Relaxed structures: K2IrF6

One point defect at a time was put into K2IrF6: F vacancy; K interstitial; H interstitial. The perfect cell has 27 atoms. Its lattice was held, and the atoms relaxed.

K2IrF6 (P-3m1), spin-polarized, relaxed in r2SCAN:
{"group": "P-3m1", "cell": {"a": 5.767, "c": 4.585}, "sites": [["F", "6i", 0.1637, 0.3273, 0.2306], ["Ir", "1a", 0, 0, 0], ["K", "2d", "1/3", "2/3", 0.7142]]}

A neutral F vacancy in K2IrF6 (P-3m1), 27-atom cell, spin-polarized, relaxed in r2SCAN:
26
Lattice="5.7669 0 4.5847 -2.8835 4.9943 4.5847 -2.8835 -4.9943 4.5847" pbc="T T T"
F 1.355 -0.703 3.391
F -1.428 -0.788 3.456
F -0.113 1.75 3.515
Ir -0.027 0.041 4.528
F -1.258 -4.318 5.322
F -2.656 3.259 5.381
F 0.043 -1.653 5.548
F 1.385 0.848 5.598
F 4.326 0.828 5.572
F -1.418 0.761 5.663
K -2.772 -1.738 5.808
K 2.838 -1.676 5.896
K 0.084 3.307 5.995
K -0.028 -3.286 7.847
K -2.783 1.781 7.804
K 2.791 1.538 7.875
F 2.76 -3.261 8.163
F -1.473 -0.8 8.246
F 1.369 -0.824 8.197
F -0.029 1.603 8.204
F 1.287 4.199 8.217
Ir -0.004 -0.015 9.308
F 0.059 -1.608 10.445
F 1.456 0.746 10.389
F -1.382 0.817 10.373
Ir -0.031 0.007 13.69

A neutral F vacancy in K2IrF6 (P-3m1), 27-atom cell, spin-polarized, relaxed in PBEsol:
26
Lattice="5.7735 0 4.6105 -2.8867 5 4.6105 -2.8867 -5 4.6105" pbc="T T T"
F -1.434 -0.811 3.424
F 1.37 -0.725 3.401
F -0.089 1.703 3.49
Ir -0.038 0.028 4.518
Ir 5.743 0.003 4.604
F -1.227 -4.359 5.31
F -2.5 3.258 5.315
F 4.314 0.893 5.531
F 0 -1.638 5.551
F -1.454 0.746 5.643
F 1.372 0.848 5.607
K -2.814 -1.687 5.808
K 2.758 -1.676 5.94
K 0.148 3.304 6.073
K -2.769 1.775 7.833
K -0.042 -3.291 7.928
K 2.793 1.508 7.911
F 2.751 -3.283 8.275
F -1.463 -0.815 8.349
F 1.368 -0.821 8.277
F -0.054 1.611 8.266
F 1.295 4.172 8.374
Ir -0.011 0.004 9.386
F 1.438 0.812 10.431
F 0.068 -1.583 10.538
F -1.392 0.843 10.463

A neutral H interstitial in K2IrF6 (P-3m1), 27-atom cell, spin-polarized, relaxed in r2SCAN:
28
Lattice="5.7669 0 4.5847 -2.8835 4.9943 4.5847 -2.8835 -4.9943 4.5847" pbc="T T T"
F -1.44 -0.82 3.599
F 1.364 -0.742 3.594
F -0.094 1.72 3.643
Ir 5.668 0.003 4.604
Ir -0.06 0.034 4.673
F -1.477 -4.225 5.602
F -2.911 3.305 5.596
F -0.004 -1.65 5.707
F -1.495 0.811 5.732
F 1.321 0.849 5.763
F 4.291 0.757 5.767
K -2.739 -1.848 5.884
K 2.81 -1.602 6.004
K -0.049 3.34 5.989
K -0.071 -3.305 7.943
F -4.426 -0.701 7.88
K 2.837 1.624 7.9
K -2.714 1.808 8.035
F -1.479 -0.73 8.139
F 2.746 -3.314 8.182
F 1.304 4.223 8.185
F 1.416 -0.804 8.293
F 0.043 1.671 8.346
Ir -0.071 -0.037 9.306
F -0.155 -1.726 10.283
F -1.531 0.765 10.324
F 1.385 0.626 10.622
H 1.3 -0.033 11.546

A neutral H interstitial in K2IrF6 (P-3m1), 27-atom cell, spin-polarized, relaxed in PBEsol:
28
Lattice="5.7735 0 4.6105 -2.8867 5 4.6105 -2.8867 -5 4.6105" pbc="T T T"
F -1.443 -0.83 3.627
F 1.381 -0.754 3.631
F -0.09 1.702 3.67
Ir 5.676 0.01 4.622
Ir -0.056 0.031 4.698
F -1.477 -4.223 5.608
F -2.898 3.316 5.603
F -0.001 -1.638 5.731
F -1.503 0.816 5.749
F 4.316 0.758 5.797
F 1.335 0.851 5.783
K -2.72 -1.848 5.89
K 2.817 -1.585 6.031
K -0.045 3.343 6.026
F -4.455 -0.703 7.927
K 2.841 1.61 7.948
K -0.072 -3.319 8.015
K -2.685 1.819 8.081
F 2.73 -3.312 8.233
F -1.474 -0.726 8.192
F 1.305 4.234 8.242
F 1.41 -0.804 8.362
F 0.052 1.669 8.418
Ir -0.078 -0.039 9.368
F -0.177 -1.73 10.335
F -1.543 0.762 10.375
F 1.36 0.624 10.68
H 1.267 -0.034 11.61
